Trigonal Ca3InCoO6 from first principles

The starting structure is that of Sr3InNiO6 (R-3c), with Ni replaced by Co, and Sr replaced by Ca.

VASP relaxed the atoms and the lattice in PBE+U, with PBE PAW potentials (O, Ca_pv, Co, In_d), a 520 eV cutoff, Gaussian smearing of 0.05 eV, U = 3.32 eV on Co d and 4×4×4 k-points along the computed cell's own vectors. r2SCAN was run once at that geometry, with no U, from the same starting spins. The spins are collinear and spin–orbit coupling is left out, so no moment has an orbital part. An atom's moment is the part within a sphere round it, so the atoms' moments needn't add up to the cell's.

Computing times, on virtual CPUs of a shared Intel Xeon server
Method | k-points | Work | Runs | Total CPU time
PBE+U (VASP) | 4×4×4 | 1 cell of 22 atoms, relaxed | 8 | 1.8 h
r2SCAN (VASP) | 4×4×4 | 1 cell of 22 atoms, fixed geometry | 1 | 32 min
A total includes any relaxation, mostly from another method's geometry, and further runs for band edges, spin states, other properties or references, whose cells and meshes can differ.

The PBE+U formation energy is against the pure elements, each relaxed by the same method but with no U on Co. It includes the fitted corrections of Wang et al. (2021) that the Materials Project uses: −0.687 eV for each O and −1.638 eV for each Co. In a test on known compounds, such values lay typically 0.05 eV per atom from measured enthalpies, and over 0.18 in one case of ten. It doesn't show whether the crystal is stable against other compounds.

Property | Method and value
Net spin moment of the 22-atom cell | PBE+U gives 0.00 μB, r2SCAN gives 0.00 μB
Formation energy | PBE+U gives −2.575 eV/atom
Volume | PBE+U gives 12.15 Å³ per atom

In PBE+U the state given has no atom with a moment of 0.1 μB or more, and a gap at the computed k-points. Its spins started with sizes of 0.6 μB on Co. The crystal was first relaxed from a start with parallel spins, and one other pattern of signs was then tried at that geometry. That ended with much the same moments as the first. An order that wasn't tried may lie lower. The same was done from high starting moments on Co, which ended 57 meV per atom higher, with up to 3.0 μB on Co. The relaxation kept the symmetry of the atoms and their starting spins. Any distortions of under 0.02 Å were then averaged out.

The crystal is trigonal (R-3c). Its 22-atom cell in JSON:
{"lattice_angstrom": [[4.5994, 2.6554, 3.648], [-4.5994, 2.6554, 3.648], [0.0, -5.3109, 3.648]], "species": ["O", "O", "O", "O", "O", "O", "O", "O", "O", "O", "O", "O", "Ca", "Ca", "Ca", "Ca", "Ca", "Ca", "Co", "Co", "In", "In"], "fractional": [[0.0484, 0.711, 0.9182], [0.711, 0.9182, 0.0484], [0.9182, 0.0484, 0.711], [0.5484, 0.4182, 0.211], [0.4182, 0.211, 0.5484], [0.211, 0.5484, 0.4182], [0.9516, 0.289, 0.0818], [0.289, 0.0818, 0.9516], [0.0818, 0.9516, 0.289], [0.4516, 0.5818, 0.789], [0.5818, 0.789, 0.4516], [0.789, 0.4516, 0.5818], [0.119, 0.381, 0.75], [0.381, 0.75, 0.119], [0.75, 0.119, 0.381], [0.619, 0.25, 0.881], [0.25, 0.881, 0.619], [0.881, 0.619, 0.25], [0.0, 0.0, 0.0], [0.5, 0.5, 0.5], [0.75, 0.75, 0.75], [0.25, 0.25, 0.25]]}

Spin moments in μB, in the same order of atoms:
PBE+U: 0.00 0.00 0.00 0.00 0.00 0.00 0.00 0.00 0.00 0.00 0.00 0.00 0.00 0.00 0.00 0.00 0.00 0.00 0.00 0.00 0.00 0.00
r2SCAN: 0.00 0.00 0.00 0.00 0.00 0.00 0.00 0.00 0.00 0.00 0.00 0.00 0.00 0.00 0.00 0.00 0.00 0.00 0.00 0.00 0.00 0.00